Relaxed structures: Bi2O2BrCl

In Bi2O2BrCl, one Bi atom in 8 (site 2 of 2) was replaced by Cd or Pb. All runs used one cell of 24 atoms, in which the atoms and the lattice relaxed.

Cd substituting for Bi (site 2 of 2) in Bi2O2BrCl (Imma), 1 in 8, spin-polarized, relaxed in PBE+D3(BJ) (VASP):
24
Lattice="7.7791 0.0081 0 0.0081 7.7778 0 -0.0041 -3.8889 7.8378" pbc="T T T"
O 1.996 1.947 0.031
O 5.787 1.95 0.031
O 7.782 3.938 0.021
O 0.009 7.736 0.021
Bi 5.856 0.022 1.22
Bi 1.927 3.875 1.22
Bi 1.925 0.024 1.255
Bi 5.858 3.873 1.255
Cl 0.006 5.833 2.635
Cl 3.892 1.949 2.711
Br 0.002 1.944 2.84
Br 3.896 5.837 2.841
Br 5.965 -0.127 5.048
Br 1.818 4.024 5.048
Cl 1.914 -0.026 5.212
Cl 5.87 3.923 5.212
Cd -0.002 -1.944 6.527
Bi 3.892 1.948 6.528
Bi 3.887 -1.94 6.587
Bi 0.002 1.944 6.586
O 3.897 0.035 7.808
O 5.808 1.942 7.804
O 1.975 1.955 7.804
O 3.886 3.862 7.808

Pb substituting for Bi (site 2 of 2) in Bi2O2BrCl (Imma), 1 in 8, spin-polarized, relaxed in PBE+D3(BJ) (VASP):
24
Lattice="7.8343 0.0224 0 0.0224 7.8354 0 -0.0112 -3.9177 7.8268" pbc="T T T"
O 2.001 1.962 0.024
O 5.845 1.978 0.024
O 7.843 3.973 0.022
O 0.025 7.802 0.022
Bi 1.951 0.012 1.275
Bi 5.884 0.023 1.259
Bi 1.962 3.918 1.259
Bi 5.895 3.928 1.275
Cl 0.017 5.877 2.64
Cl 3.923 1.97 2.674
Br 0.006 1.959 2.795
Br 3.934 5.888 2.793
Br 5.9 -0.006 5.014
Br 1.946 3.946 5.014
Cl 1.974 0.023 5.185
Cl 5.871 3.917 5.185
Pb -0.006 -1.959 6.479
Bi 3.912 -1.948 6.579
Bi 0.006 1.959 6.578
Bi 3.923 1.97 6.564
O 3.924 0.026 7.815
O 1.979 1.971 7.815
O 5.866 1.969 7.815
O 3.922 3.914 7.815
